Relaxed structures: Ba2HgCuO4

Biaxial strain was applied to Ba2HgCuO4 in the (100) plane. Positive strain is tensile. Indices refer to the conventional cell of the ordered crystal (P4/mmm). The atoms and the rest of the lattice relaxed, so that the only stress is the imposed one.

Ba2HgCuO4 (P4/mmm), +0.8% biaxial strain in the (100) plane, relaxed in PBEsol (VASP):
{"group": "Pmmm", "cell": {"a": 3.852, "b": 3.902, "c": 9.703}, "sites": [["Ba", "2t", 0.5, 0.5, 0.3037], ["Cu", "1c", 0, 0, 0.5], ["Hg", "1a", 0, 0, 0], ["O", "1d", 0.5, 0, 0.5], ["O", "1g", 0, 0.5, 0.5], ["O", "2q", 0, 0, 0.2055]]}

Ba2HgCuO4 (P4/mmm), +1.6% biaxial strain in the (100) plane, relaxed in PBEsol (VASP):
{"group": "Pmmm", "cell": {"a": 3.833, "b": 3.933, "c": 9.78}, "sites": [["Ba", "2t", 0.5, 0.5, 0.3044], ["Cu", "1c", 0, 0, 0.5], ["Hg", "1a", 0, 0, 0], ["O", "1d", 0.5, 0, 0.5], ["O", "1g", 0, 0.5, 0.5], ["O", "2q", 0, 0, 0.2042]]}

Ba2HgCuO4 (P4/mmm), +2.4% biaxial strain in the (100) plane, relaxed in PBEsol (VASP):
{"group": "Pmmm", "cell": {"a": 3.816, "b": 3.964, "c": 9.857}, "sites": [["Ba", "2t", 0.5, 0.5, 0.3051], ["Cu", "1c", 0, 0, 0.5], ["Hg", "1a", 0, 0, 0], ["O", "1d", 0.5, 0, 0.5], ["O", "1g", 0, 0.5, 0.5], ["O", "2q", 0, 0, 0.2029]]}

Ba2HgCuO4 (P4/mmm), +2.4% biaxial strain in the (100) plane, other dimensions held, relaxed in PBEsol (VASP):
{"group": "Pmmm", "cell": {"a": 3.871, "b": 3.964, "c": 9.857}, "sites": [["Ba", "2t", 0.5, 0.5, 0.3056], ["Cu", "1c", 0, 0, 0.5], ["Hg", "1a", 0, 0, 0], ["O", "1d", 0.5, 0, 0.5], ["O", "1g", 0, 0.5, 0.5], ["O", "2q", 0, 0, 0.2031]]}
